Relaxed structures: Cd2Zn4Se3Te3

In Cd2Zn4Se3Te3, every Zn atom was replaced by Be, Mg or Hg. Each began in the structure of Cd2Zn4Se3Te3, and the atoms and the lattice relaxed within its symmetry.

Cd2Zn4Se3Te3 (P3m1), relaxed in PBEsol (VASP):
{"group": "P3m1", "cell": {"a": 4.237, "c": 20.885}, "sites": [["Cd", "1a", 0, 0, 0.2418], ["Cd", "1a", 0, 0, 0.7538], ["Se", "1a", 0, 0, 0.6276], ["Se", "1b", "1/3", "2/3", 0.7988], ["Se", "1c", "2/3", "1/3", 0.9482], ["Te", "1a", 0, 0, 0.1089], ["Te", "1b", "1/3", "2/3", 0.3008], ["Te", "1c", "2/3", "1/3", 0.469], ["Zn", "1b", "1/3", "2/3", 0.4257], ["Zn", "1b", "1/3", "2/3", 0.9155], ["Zn", "1c", "2/3", "1/3", 0.0651], ["Zn", "1c", "2/3", "1/3", 0.5948]]}

Cd2Zn4Se3Te3 (P3m1), relaxed in MS-B86bl (VASP):
{"group": "P3m1", "cell": {"a": 4.301, "c": 21.049}, "sites": [["Cd", "1a", 0, 0, 0.2424], ["Cd", "1a", 0, 0, 0.7536], ["Se", "1a", 0, 0, 0.6267], ["Se", "1b", "1/3", "2/3", 0.7988], ["Se", "1c", "2/3", "1/3", 0.9493], ["Te", "1a", 0, 0, 0.1094], ["Te", "1b", "1/3", "2/3", 0.3], ["Te", "1c", "2/3", "1/3", 0.4675], ["Zn", "1b", "1/3", "2/3", 0.4256], ["Zn", "1b", "1/3", "2/3", 0.9165], ["Zn", "1c", "2/3", "1/3", 0.0669], ["Zn", "1c", "2/3", "1/3", 0.5933]]}

Cd2Zn4Se3Te3 (P3m1), relaxed in HSE06 (VASP):
{"group": "P3m1", "cell": {"a": 4.281, "c": 21.127}, "sites": [["Cd", "1a", 0, 0, 0.2421], ["Cd", "1a", 0, 0, 0.7541], ["Se", "1a", 0, 0, 0.6283], ["Se", "1b", "1/3", "2/3", 0.7986], ["Se", "1c", "2/3", "1/3", 0.9484], ["Te", "1a", 0, 0, 0.1092], ["Te", "1b", "1/3", "2/3", 0.3003], ["Te", "1c", "2/3", "1/3", 0.4689], ["Zn", "1b", "1/3", "2/3", 0.4254], ["Zn", "1b", "1/3", "2/3", 0.9151], ["Zn", "1c", "2/3", "1/3", 0.0651], ["Zn", "1c", "2/3", "1/3", 0.5945]]}

Cd2Zn4Se3Te3 (P3m1), relaxed in LDA (SIESTA):
{"group": "P3m1", "cell": {"a": 4.22, "c": 20.743}, "sites": [["Cd", "1a", 0, 0, 0.2415], ["Cd", "1a", 0, 0, 0.7544], ["Se", "1a", 0, 0, 0.6284], ["Se", "1b", "1/3", "2/3", 0.7982], ["Se", "1c", "2/3", "1/3", 0.947], ["Te", "1a", 0, 0, 0.1088], ["Te", "1b", "1/3", "2/3", 0.2999], ["Te", "1c", "2/3", "1/3", 0.4697], ["Zn", "1b", "1/3", "2/3", 0.4255], ["Zn", "1b", "1/3", "2/3", 0.9156], ["Zn", "1c", "2/3", "1/3", 0.0645], ["Zn", "1c", "2/3", "1/3", 0.5964]]}

Cd2Be4Se3Te3 (P3m1), relaxed in r2SCAN (VASP):
{"group": "P3m1", "cell": {"a": 4.029, "c": 20.208}, "sites": [["Be", "1b", "1/3", "2/3", 0.4295], ["Be", "1b", "1/3", "2/3", 0.9177], ["Be", "1c", "2/3", "1/3", 0.0602], ["Be", "1c", "2/3", "1/3", 0.5901], ["Cd", "1a", 0, 0, 0.2385], ["Cd", "1a", 0, 0, 0.7519], ["Se", "1a", 0, 0, 0.6218], ["Se", "1b", "1/3", "2/3", 0.8091], ["Se", "1c", "2/3", "1/3", 0.9503], ["Te", "1a", 0, 0, 0.1013], ["Te", "1b", "1/3", "2/3", 0.3099], ["Te", "1c", "2/3", "1/3", 0.4697]]}

Cd2Be4Se3Te3 (P3m1), relaxed in MS-B86bl (VASP):
{"group": "P3m1", "cell": {"a": 4.043, "c": 20.266}, "sites": [["Be", "1b", "1/3", "2/3", 0.429], ["Be", "1b", "1/3", "2/3", 0.9182], ["Be", "1c", "2/3", "1/3", 0.0611], ["Be", "1c", "2/3", "1/3", 0.5896], ["Cd", "1a", 0, 0, 0.2388], ["Cd", "1a", 0, 0, 0.7519], ["Se", "1a", 0, 0, 0.6215], ["Se", "1b", "1/3", "2/3", 0.809], ["Se", "1c", "2/3", "1/3", 0.9509], ["Te", "1a", 0, 0, 0.102], ["Te", "1b", "1/3", "2/3", 0.3092], ["Te", "1c", "2/3", "1/3", 0.4688]]}

Cd2Mg4Se3Te3 (P3m1), relaxed in r2SCAN (VASP):
{"group": "P3m1", "cell": {"a": 4.419, "c": 21.651}, "sites": [["Cd", "1a", 0, 0, 0.2425], ["Cd", "1a", 0, 0, 0.7554], ["Mg", "1b", "1/3", "2/3", 0.4234], ["Mg", "1b", "1/3", "2/3", 0.913], ["Mg", "1c", "2/3", "1/3", 0.0649], ["Mg", "1c", "2/3", "1/3", 0.6001], ["Se", "1a", 0, 0, 0.6323], ["Se", "1b", "1/3", "2/3", 0.7944], ["Se", "1c", "2/3", "1/3", 0.9461], ["Te", "1a", 0, 0, 0.1122], ["Te", "1b", "1/3", "2/3", 0.2946], ["Te", "1c", "2/3", "1/3", 0.471]]}

Cd2Mg4Se3Te3 (P3m1), relaxed in MS-B86bl (VASP):
{"group": "P3m1", "cell": {"a": 4.459, "c": 21.829}, "sites": [["Cd", "1a", 0, 0, 0.2431], ["Cd", "1a", 0, 0, 0.7552], ["Mg", "1b", "1/3", "2/3", 0.4225], ["Mg", "1b", "1/3", "2/3", 0.9131], ["Mg", "1c", "2/3", "1/3", 0.066], ["Mg", "1c", "2/3", "1/3", 0.5997], ["Se", "1a", 0, 0, 0.6324], ["Se", "1b", "1/3", "2/3", 0.7941], ["Se", "1c", "2/3", "1/3", 0.9469], ["Te", "1a", 0, 0, 0.1135], ["Te", "1b", "1/3", "2/3", 0.2933], ["Te", "1c", "2/3", "1/3", 0.4703]]}

Cd2Mg4Se3Te3 (P3m1), relaxed in HSE06 (VASP):
{"group": "P3m1", "cell": {"a": 4.419, "c": 21.681}, "sites": [["Cd", "1a", 0, 0, 0.2427], ["Cd", "1a", 0, 0, 0.7553], ["Mg", "1b", "1/3", "2/3", 0.4232], ["Mg", "1b", "1/3", "2/3", 0.913], ["Mg", "1c", "2/3", "1/3", 0.0651], ["Mg", "1c", "2/3", "1/3", 0.5997], ["Se", "1a", 0, 0, 0.6323], ["Se", "1b", "1/3", "2/3", 0.7945], ["Se", "1c", "2/3", "1/3", 0.9464], ["Te", "1a", 0, 0, 0.1125], ["Te", "1b", "1/3", "2/3", 0.2945], ["Te", "1c", "2/3", "1/3", 0.4708]]}

Cd2Hg4Se3Te3 (P3m1), relaxed in r2SCAN (VASP):
{"group": "P3m1", "cell": {"a": 4.511, "c": 22.043}, "sites": [["Cd", "1a", 0, 0, 0.2451], ["Cd", "1a", 0, 0, 0.7555], ["Hg", "1b", "1/3", "2/3", 0.4208], ["Hg", "1b", "1/3", "2/3", 0.9118], ["Hg", "1c", "2/3", "1/3", 0.0689], ["Hg", "1c", "2/3", "1/3", 0.5981], ["Se", "1a", 0, 0, 0.6344], ["Se", "1b", "1/3", "2/3", 0.7894], ["Se", "1c", "2/3", "1/3", 0.9479], ["Te", "1a", 0, 0, 0.1168], ["Te", "1b", "1/3", "2/3", 0.2924], ["Te", "1c", "2/3", "1/3", 0.4688]]}

Cd2Hg4Se3Te3 (P3m1), relaxed in MS-B86bl (VASP):
{"group": "P3m1", "cell": {"a": 4.522, "c": 22.082}, "sites": [["Cd", "1a", 0, 0, 0.2455], ["Cd", "1a", 0, 0, 0.7546], ["Hg", "1b", "1/3", "2/3", 0.4208], ["Hg", "1b", "1/3", "2/3", 0.9125], ["Hg", "1c", "2/3", "1/3", 0.0708], ["Hg", "1c", "2/3", "1/3", 0.596], ["Se", "1a", 0, 0, 0.6329], ["Se", "1b", "1/3", "2/3", 0.7901], ["Se", "1c", "2/3", "1/3", 0.9495], ["Te", "1a", 0, 0, 0.117], ["Te", "1b", "1/3", "2/3", 0.2928], ["Te", "1c", "2/3", "1/3", 0.4674]]}

Cd2Hg4Se3Te3 (P3m1), relaxed in HSE06 (VASP):
{"group": "P3m1", "cell": {"a": 4.505, "c": 22.063}, "sites": [["Cd", "1a", 0, 0, 0.2451], ["Cd", "1a", 0, 0, 0.7551], ["Hg", "1b", "1/3", "2/3", 0.4208], ["Hg", "1b", "1/3", "2/3", 0.9119], ["Hg", "1c", "2/3", "1/3", 0.0694], ["Hg", "1c", "2/3", "1/3", 0.5975], ["Se", "1a", 0, 0, 0.6339], ["Se", "1b", "1/3", "2/3", 0.79], ["Se", "1c", "2/3", "1/3", 0.9486], ["Te", "1a", 0, 0, 0.1168], ["Te", "1b", "1/3", "2/3", 0.2927], ["Te", "1c", "2/3", "1/3", 0.4683]]}

Cd2Hg4Se3Te3 (P3m1), relaxed in LDA (SIESTA):
{"group": "P3m1", "cell": {"a": 4.44, "c": 21.593}, "sites": [["Cd", "1a", 0, 0, 0.2446], ["Cd", "1a", 0, 0, 0.7559], ["Hg", "1b", "1/3", "2/3", 0.421], ["Hg", "1b", "1/3", "2/3", 0.9116], ["Hg", "1c", "2/3", "1/3", 0.069], ["Hg", "1c", "2/3", "1/3", 0.5999], ["Se", "1a", 0, 0, 0.6342], ["Se", "1b", "1/3", "2/3", 0.7886], ["Se", "1c", "2/3", "1/3", 0.947], ["Te", "1a", 0, 0, 0.1163], ["Te", "1b", "1/3", "2/3", 0.2923], ["Te", "1c", "2/3", "1/3", 0.4696]]}
